Crystal record: Tb3CoPt2Ga3 (P-62m)

The starting structure is that of HfPtAl (P-62c), with Hf replaced by Tb, the Pt on one of its sites replaced by Co, and Al replaced by Ga.

VASP relaxed the atoms and the lattice in PBE, with PBE PAW potentials (Co, Ga_d, Tb_3, Pt), a 520 eV cutoff, Gaussian smearing of 0.1 eV and 4×4×4 k-points along the computed cell's own vectors. The spins are collinear and spin–orbit coupling is left out, so no moment has an orbital part. An atom's moment is the part within a sphere round it, so the atoms' moments needn't add up to the cell's.

Computing times, on virtual CPUs of a shared Intel Xeon server
Method | k-points | Work | Runs | Total CPU time
PBE (VASP) | 4×4×4 | 1 cell of 18 atoms, relaxed | 6 | 2.2 h
A total includes any relaxation, mostly from another method's geometry, and further runs for band edges, spin states, other properties or references, whose cells and meshes can differ.

The 4f electrons of Tb are frozen in the core, as in Tb³⁺, so no computed moment includes theirs. By Hund's rules the free ion has 9 μB, from spin and orbit together, and a crystal's field can lower that. The PBE formation energy is against the pure elements, each relaxed by the same method, and has no fitted corrections. In a test on known compounds, such values lay typically 0.05 eV per atom from measured enthalpies, and over 0.18 in one case of ten. It doesn't show whether the crystal is stable against other compounds.

Property | Method and value
Net spin moment of the 18-atom cell, without the 4f electrons of Tb | PBE gives 0.00 μB
Formation energy | PBE gives −0.885 eV/atom
Volume | PBE gives 19.33 Å³ per atom

In PBE the state given has no atom with a moment of 0.1 μB or more, and no gap or one of under 0.1 eV. Its spins started with sizes of 2.5 μB on Co. The crystal was first relaxed from a start with parallel spins, and one other pattern of signs was then tried at that geometry. That ended with much the same moments as the first. An order that wasn't tried may lie lower. The relaxation kept the symmetry of the atoms and their starting spins. Any distortions of under 0.02 Å were then averaged out. The crystal started in the space group P-62c and ended in P-62m.

The crystal is hexagonal, P-62m (No. 189), with a = 7.128 Å, c = 3.954 Å. These and the sites are of the conventional cell, and the computed one has 18 atoms.

Element | Site | Position | Spin moment in PBE, without the 4f electrons of Tb (μB)
Co | 1b | 0, 0, 1/2 | 0.00
Ga | 3f | 0, 0.2307, 0 | 0.00
Tb | 3g | 0, 0.5968, 1/2 | 0.00
Pt | 2c | 1/3, 2/3, 0 | 0.00